Relaxed structures: Ba2RuAlO6

In Ba2RuAlO6, a fraction x of the Ba atoms was replaced by Ca. Every composition used one cell of 10 atoms with 2 of these sites, and the atoms and the lattice relaxed.

Ba2RuAlO6 (Fm-3m), spin-polarized, not the ground state, relaxed in HSE06 (our DFT code):
{"group": "Fm-3m", "cell": {"a": 7.866}, "sites": [["Al", "4a", 0, 0, 0], ["Ba", "8c", 0.25, 0.25, 0.25], ["O", "24e", 0, 0, 0.25], ["Ru", "4b", 0, 0, 0.5]]}

Ba2RuAlO6 (Fm-3m), spin-polarized, not the ground state, relaxed in PBEsol (our DFT code):
{"group": "Fm-3m", "cell": {"a": 7.85}, "sites": [["Al", "4a", 0, 0, 0], ["Ba", "8c", 0.25, 0.25, 0.25], ["O", "24e", 0, 0, 0.2485], ["Ru", "4b", 0, 0, 0.5]]}

Ba2RuAlO6 (Fm-3m), spin-polarized, not the ground state, relaxed in LDA (Quantum ESPRESSO) (doubtful):
{"group": "Fm-3m", "cell": {"a": 7.795}, "sites": [["Al", "4a", 0, 0, 0], ["Ba", "8c", 0.25, 0.25, 0.25], ["O", "24e", 0, 0, 0.2481], ["Ru", "4b", 0, 0, 0.5]]}

Ba2RuAlO6 (Fm-3m), spin-polarized, not the ground state, relaxed in r2SCAN+D3(BJ) (our DFT code):
{"group": "Fm-3m", "cell": {"a": 7.874}, "sites": [["Al", "4a", 0, 0, 0], ["Ba", "8c", 0.25, 0.25, 0.25], ["O", "24e", 0, 0, 0.2484], ["Ru", "4b", 0, 0, 0.5]]}

BaCaRuAlO6 (F-43m), spin-polarized, not the ground state, relaxed in PBEsol (our DFT code):
{"group": "F-43m", "cell": {"a": 7.711}, "sites": [["Al", "4a", 0, 0, 0], ["Ba", "4c", 0.25, 0.25, 0.25], ["Ca", "4d", 0.25, 0.25, 0.75], ["O", "24f", 0, 0, 0.2474], ["Ru", "4b", 0, 0, 0.5]]}

BaCaRuAlO6 (F-43m), spin-polarized, not the ground state, relaxed in r2SCAN (our DFT code):
{"group": "F-43m", "cell": {"a": 7.748}, "sites": [["Al", "4a", 0, 0, 0], ["Ba", "4c", 0.25, 0.25, 0.25], ["Ca", "4d", 0.25, 0.25, 0.75], ["O", "24f", 0, 0, 0.2475], ["Ru", "4b", 0, 0, 0.5]]}

BaCaRuAlO6 (F-43m), spin-polarized, not the ground state, relaxed in LDA (Quantum ESPRESSO) (doubtful):
{"group": "F-43m", "cell": {"a": 7.645}, "sites": [["Al", "4a", 0, 0, 0], ["Ba", "4c", 0.25, 0.25, 0.25], ["Ca", "4d", 0.25, 0.25, 0.75], ["O", "24f", 0, 0, 0.2469], ["Ru", "4b", 0, 0, 0.5]]}

BaCaRuAlO6 (F-43m), spin-polarized, not the ground state, relaxed in r2SCAN+D3(BJ) (our DFT code):
{"group": "F-43m", "cell": {"a": 7.725}, "sites": [["Al", "4a", 0, 0, 0], ["Ba", "4c", 0.25, 0.25, 0.25], ["Ca", "4d", 0.25, 0.25, 0.75], ["O", "24f", 0, 0, 0.2474], ["Ru", "4b", 0, 0, 0.5]]}

Ca2RuAlO6 (Fm-3m), spin-polarized, not the ground state, unstable to distortion according to a learned potential, relaxed in PBEsol (our DFT code) (doubtful):
{"group": "Fm-3m", "cell": {"a": 7.544}, "sites": [["Al", "4a", 0, 0, 0], ["Ca", "8c", 0.25, 0.25, 0.25], ["O", "24e", 0, 0, 0.2462], ["Ru", "4b", 0, 0, 0.5]]}

Ca2RuAlO6 (Fm-3m), spin-polarized, not the ground state, unstable to distortion according to a learned potential, relaxed in r2SCAN (our DFT code):
{"group": "Fm-3m", "cell": {"a": 7.574}, "sites": [["Al", "4a", 0, 0, 0], ["Ca", "8c", 0.25, 0.25, 0.25], ["O", "24e", 0, 0, 0.2464], ["Ru", "4b", 0, 0, 0.5]]}

Ca2RuAlO6 (Fm-3m), spin-polarized, not the ground state, unstable to distortion according to a learned potential, relaxed in LDA (Quantum ESPRESSO) (doubtful):
{"group": "Fm-3m", "cell": {"a": 7.467}, "sites": [["Al", "4a", 0, 0, 0], ["Ca", "8c", 0.25, 0.25, 0.25], ["O", "24e", 0, 0, 0.2457], ["Ru", "4b", 0, 0, 0.5]]}

Ca2RuAlO6 (Fm-3m), spin-polarized, not the ground state, unstable to distortion according to a learned potential, relaxed in r2SCAN+D3(BJ) (our DFT code):
{"group": "Fm-3m", "cell": {"a": 7.551}, "sites": [["Al", "4a", 0, 0, 0], ["Ca", "8c", 0.25, 0.25, 0.25], ["O", "24e", 0, 0, 0.2462], ["Ru", "4b", 0, 0, 0.5]]}
